Crystal record: ZrGe3Si2N8 (C2)

This crystal was built from SnGe3Si2N8 (C2; itself made from Ge3N4 by substitution) by replacing Sn by Zr.

Method
The geometry is from PBEsol (VASP, 520 eV cutoff) under symmetry constraints. Single-point runs followed with the hybrid HSE06@PBE (GPAW). Values from the machine-learned potential PET-MAD-S 1.6 follow a separate relaxation.

Computing times, on virtual CPUs of a shared server
Method | k-points | One run
PBEsol (VASP) | 5×5×5 | not given
HSE06@PBE (GPAW) | 3×3×3 | 3.3 min on 4 CPUs
PET-MAD-S 1.6 | n/a | under 1 s on 1 CPU
One run is the wall time to compute the 14-atom cell from scratch, at fixed geometry with those k-points, plus any analysis of its bands, orbitals and charges, which differs between methods.

Structure
The crystal is monoclinic (C2). Its primitive cell in POSCAR format:
ZrGe3Si2N8
1.0
-4.8278 3.3428 0.1766
-4.8278 -3.3428 0.1766
4.6506 0 4.6895
N Si Ge Zr
8 2 3 1
Direct
0.2684 0.1942 0.7582
0.7123 0.2062 0.7104
0.6875 0.756 0.7497
0.244 0.3125 0.2503
0.1782 0.7297 0.7343
0.7938 0.2877 0.2896
0.2703 0.8218 0.2657
0.8058 0.7316 0.2418
0.016 0.5174 0.3867
0.4826 0.984 0.6133
0.0989 0.1031 0.8615
0.6166 0.3834 0.5
0.8969 0.9011 0.1385
0.4287 0.5713 0

Properties
Band gap (eV): PBEsol gives 1.71, HSE06@PBE gives 3.08
Formation energy (eV/atom): PBEsol gives −0.667, PET-MAD-S 1.6 gives −0.681
Volume per atom (Å³): PBEsol gives 11.20, PET-MAD-S 1.6 gives 11.18
Bulk modulus (GPa): PET-MAD-S 1.6 gives 189

In PBEsol the gap is nearly direct; the valence edge is mainly N p; the conduction edge is mainly N s and Ge s.

Stability
At 0 K, PET-MAD-S 1.6 finds no imaginary vibration at the zone centre.